Relaxed structures: CuBr

Films of CuBr with (110) faces were cut to different thicknesses. Each has the bulk's composition, and bare surfaces. The in-plane lattice was held at the bulk's, and all atoms relaxed.

CuBr (F-43m), relaxed in PBEsol (GPAW):
{"group": "F-43m", "cell": {"a": 5.611}, "sites": [["Br", "4a", 0, 0, 0], ["Cu", "4c", 0.25, 0.25, 0.25]]}

The (110) surface of CuBr (F-43m), 4.0 Å film, relaxed in PBEsol (GPAW):
4
Lattice="3.9679 0 0 0 5.6115 0 0 0 14.9759" pbc="T T F"
Br 1.984 3.017 6.324
Cu 0 3.997 7.183
Cu 1.984 1.191 7.793
Br 0 0.211 8.652

The (110) surface of CuBr (F-43m), 7.9 Å film, relaxed in PBEsol (GPAW):
8
Lattice="3.9679 0 0 0 5.6115 0 0 0 18.9277" pbc="T T F"
Br 1.984 2.969 6.548
Cu 0 3.447 7.8
Br 0 0.259 8.287
Cu 1.984 1.742 8.662
Cu 0 4.548 10.266
Br 1.984 3.065 10.641
Cu 1.984 0.641 11.127
Br 0 0.164 12.38

The (110) surface of CuBr (F-43m), 11.9 Å film, relaxed in PBEsol (GPAW):
12
Lattice="3.9679 0 0 0 5.6115 0 0 0 22.8795" pbc="T T F"
Br 1.984 2.895 6.282
Cu 0 3.535 7.503
Br 0 0.212 8.419
Cu 1.984 1.969 8.448
Cu 0 4.023 9.99
Br 1.984 2.797 10.673
Br 0 5.603 12.206
Cu 1.984 1.217 12.889
Cu 0 4.775 14.432
Br 1.984 3.018 14.461
Cu 1.984 0.729 15.377
Br 0 0.09 16.597

The (110) surface of CuBr (F-43m), 15.8 Å film, relaxed in PBEsol (GPAW):
16
Lattice="3.9679 0 0 0 5.6115 0 0 0 26.8313" pbc="T T F"
Br 1.984 2.981 6.323
Cu 0 3.544 7.588
Br 0 0.252 8.444
Cu 1.984 1.934 8.433
Cu 0 4.131 10.081
Br 1.984 2.824 10.649
Br 0 5.519 12.323
Cu 1.984 1.261 12.588
Cu 0 4.067 14.243
Br 1.984 2.713 14.508
Br 0 0.019 16.182
Cu 1.984 1.325 16.75
Br 1.984 3.058 18.387
Cu 0 4.739 18.398
Cu 1.984 0.739 19.244
Br 0 0.175 20.508
